Relaxed structures: ErP

In ErP, every Er atom was replaced by Sc, Y or Lu. Each began in the structure of ErP, and the atoms and the lattice relaxed within its symmetry.

ErP (Fm-3m), spin-polarized, relaxed in PBEsol (VASP):
{"group": "Fm-3m", "cell": {"a": 5.54}, "sites": [["Er", "4a", 0, 0, 0], ["P", "4b", 0, 0, 0.5]]}

YP (Fm-3m), held on the lattice of ErP, relaxed in PBEsol (VASP):
{"group": "Fm-3m", "cell": {"a": 5.539}, "sites": [["P", "4b", 0, 0, 0.5], ["Y", "4a", 0, 0, 0]]}
